Hexagonal Ca2Zn2SiGe from first principles

The starting structure is a calculated one from the Open Quantum Materials Database.

How was it computed?
Our DFT code relaxed the cell in r2SCAN, with our DFT code's soft PAW datasets, plane waves to 500 eV, Gaussian smearing of 0.1 eV. That geometry also served for the hybrid HSE06 (our DFT code). A copy was also relaxed with PBEsol (our DFT code) and the machine-learned potential PET-OMAD-S.

Computing times, on virtual CPUs of a shared AMD EPYC server
Method | k-points | One run
r2SCAN (our DFT code) | 10×10×5 | 53 s on 1 CPU
r2SCAN (VASP) | 10×10×5 | not given
PBEsol (our DFT code) | 10×10×5 | 35 s on 1 CPU
r2SCAN+D3(BJ) (our DFT code) | 10×10×5 | 32 s on 1 CPU
MGGAC (VASP) | 10×10×5 | not given
HSE06 (our DFT code) | 10×10×5 | 82 s on 8 CPUs
HSEsol (our DFT code) | 10×10×5 | 80 s on 8 CPUs
PET-OMAD-S | n/a | under 1 s on 1 CPU
One run is the wall time to compute the 6-atom cell from scratch, at fixed geometry with those k-points, plus any analysis of its bands, orbitals and charges, which differs between methods.

HSE06 tends to make a metal's bands too wide and its moments too large, so a GGA is often nearer to measurement. The density of states is a broadened average over interpolated bands, and can be 20% or more from the value at the Fermi level itself.

What does the calculation predict?
Property | r2SCAN | HSE06 | PBEsol | PET-OMAD-S
Formation energy (eV/atom) | −0.574 | n/a | −0.515 | −0.522
Volume per atom (Å³) | 21.33 | n/a | 20.66 | 20.65
Bulk modulus (GPa) | n/a | n/a | 57 | 54
Density of states at E_F (states/eV per atom) | 0.20 | 0.13 | 0.22 | n/a
Shear modulus (GPa) | n/a | n/a | 44 | 43
Debye temperature from elasticity (K) | n/a | n/a | 390 | 383
Highest phonon at Γ (cm⁻¹) | n/a | n/a | 313 | 313

It has no band gap in r2SCAN, and the states at the Fermi level are mainly Ca d and Zn p. It has none in HSE06 or HSEsol either.

What is known of its stability?
At 0 K, PBEsol finds no imaginary vibration at the zone centre.

Where are the atoms?
The crystal is hexagonal (P-6m2). Its primitive cell in POSCAR format:
Ca2Zn2SiGe
1.0
4.2267 0 0
-2.1134 3.6604 0
0 0 8.271
Si Ca Zn Ge
1 2 2 1
Direct
0.6667 0.3333 0
0 0 0.249
0 0 0.751
0.3333 0.6667 0
0.6667 0.3333 0.5
0.3333 0.6667 0.5